Relaxed structures: NbS3

In NbS3, one S atom in 24 (site 4 of 6) was replaced by Si or Ge. All runs used one cell of 32 atoms, in which the atoms and the lattice relaxed.

Si substituting for S (site 4 of 6) in NbS3 (P-1), 1 in 24, relaxed in r2SCAN+rVV10:
32
Lattice="5.0024 6.7084 0.0199 4.9985 -6.7055 -0.0235 -3.858 0.0031 -9.1453" pbc="T T T"
S 2.808 -4.167 -7.66
S 2.823 -0.857 -7.659
S 2.81 2.577 -7.652
S 0.781 -4.155 -7.614
S 0.792 -0.861 -7.633
S 0.783 2.578 -7.609
S -2.184 -0.855 -7.417
S 5.802 -0.855 -7.402
Nb 1.815 0.844 -6.11
Nb 1.812 -5.71 -5.985
Nb 1.82 -2.489 -6.002
Nb 1.82 4.026 -5.867
S -0.651 0.85 -5.14
S 4.285 0.852 -5.144
S 4.293 -2.528 -4.991
S 4.349 4.183 -4.971
S 6.821 -0.79 -4.167
S 1.821 -4.203 -4.064
Si 1.821 -0.757 -3.98
S 1.823 2.372 -4.038
Nb 4.311 -4.36 -3.189
Nb -0.744 -0.673 -3.168
Nb 4.387 -0.671 -3.174
Nb 4.337 2.349 -3.172
S 5.361 -2.558 -1.694
S 3.339 -2.475 -1.72
S 3.292 4.149 -1.66
S 5.315 4.233 -1.703
S 0.346 0.796 -1.516
S 3.373 0.81 -1.457
S 5.4 0.865 -1.461
S 8.323 0.869 -1.384

Si substituting for S (site 4 of 6) in NbS3 (P-1), 1 in 24, relaxed in rVV10:
32
Lattice="5.0513 6.7967 0.0484 5.0475 -6.7941 0.0045 -3.9474 0.0032 -9.2257" pbc="T T T"
S 0.769 -4.211 -7.677
S 2.834 -4.222 -7.718
S 0.78 -0.872 -7.692
S 2.845 -0.868 -7.715
S 0.77 2.609 -7.668
S 2.835 2.608 -7.706
S -2.213 -0.865 -7.506
S 5.84 -0.865 -7.438
Nb 1.816 0.853 -6.147
Nb 1.812 -5.785 -6.028
Nb 1.819 -2.523 -6.044
Nb 1.819 4.081 -5.911
S -0.679 0.86 -5.17
S 4.303 0.863 -5.146
S 4.31 -2.561 -4.999
S 4.369 4.24 -4.978
S 6.86 -0.802 -4.159
S 1.81 -4.257 -4.082
S 1.812 2.412 -4.057
Si 1.809 -0.775 -3.999
Nb 4.319 -4.412 -3.173
Nb -0.788 -0.689 -3.179
Nb 4.397 -0.688 -3.158
Nb 4.346 2.388 -3.156
S 5.379 -2.594 -1.651
S 3.327 -2.507 -1.682
S 5.329 4.29 -1.655
S 3.276 4.203 -1.623
S 0.319 0.805 -1.515
S 3.362 0.819 -1.426
S 5.424 0.878 -1.434
S 8.359 0.883 -1.324

Ge substituting for S (site 4 of 6) in NbS3 (P-1), 1 in 24, relaxed in r2SCAN+rVV10:
32
Lattice="5.0145 6.7039 0.0208 5.0114 -6.7015 -0.0255 -3.8668 0.0014 -9.1543" pbc="T T T"
S 2.811 -4.167 -7.68
S 2.829 -0.856 -7.664
S 2.812 2.579 -7.67
S 0.787 -4.156 -7.632
S 0.797 -0.861 -7.637
S 0.788 2.579 -7.624
S -2.191 -0.853 -7.416
S 5.82 -0.854 -7.402
Nb 1.821 0.858 -6.127
Nb 1.819 -5.698 -5.989
Nb 1.825 -2.506 -6.022
Nb 1.825 4.015 -5.873
S 4.3 0.854 -5.15
S -0.654 0.852 -5.146
S 4.31 -2.532 -5
S 4.356 4.176 -4.978
S 6.839 -0.789 -4.175
S 1.827 -4.193 -4.067
S 1.828 2.359 -4.041
Ge 1.827 -0.759 -3.947
Nb 4.32 -4.361 -3.194
Nb -0.767 -0.672 -3.169
Nb 4.421 -0.671 -3.177
Nb 4.351 2.345 -3.176
S 5.384 -2.565 -1.698
S 3.362 -2.471 -1.723
S 3.293 4.138 -1.661
S 5.314 4.233 -1.705
S 0.33 0.789 -1.513
S 3.393 0.802 -1.463
S 5.42 0.869 -1.46
S 8.332 0.872 -1.387

Ge substituting for S (site 4 of 6) in NbS3 (P-1), 1 in 24, relaxed in rVV10:
32
Lattice="5.0666 6.793 0.0568 5.0631 -6.7906 0.0099 -3.9721 0.0013 -9.2383" pbc="T T T"
S 0.772 -4.216 -7.694
S 2.835 -4.226 -7.734
S 0.787 -0.871 -7.699
S 2.851 -0.867 -7.713
S 0.773 2.612 -7.683
S 2.835 2.612 -7.722
S -2.222 -0.863 -7.504
S 5.863 -0.863 -7.432
Nb 1.818 0.869 -6.164
Nb 1.821 -2.543 -6.064
Nb 1.814 -5.774 -6.027
Nb 1.82 4.071 -5.913
S -0.687 0.86 -5.173
S 4.313 0.863 -5.143
S 4.321 -2.564 -5.001
S 4.373 4.232 -4.979
S 6.875 -0.803 -4.155
S 1.809 -4.247 -4.081
S 1.811 2.401 -4.056
Ge 1.809 -0.777 -3.954
Nb 4.321 -4.41 -3.171
Nb -0.83 -0.691 -3.178
Nb 4.355 2.384 -3.152
Nb 4.435 -0.688 -3.148
S 3.344 -2.499 -1.678
S 5.397 -2.604 -1.642
S 3.267 4.187 -1.615
S 5.32 4.293 -1.65
S 0.289 0.795 -1.516
S 3.373 0.809 -1.429
S 5.437 0.887 -1.418
S 8.357 0.891 -1.314
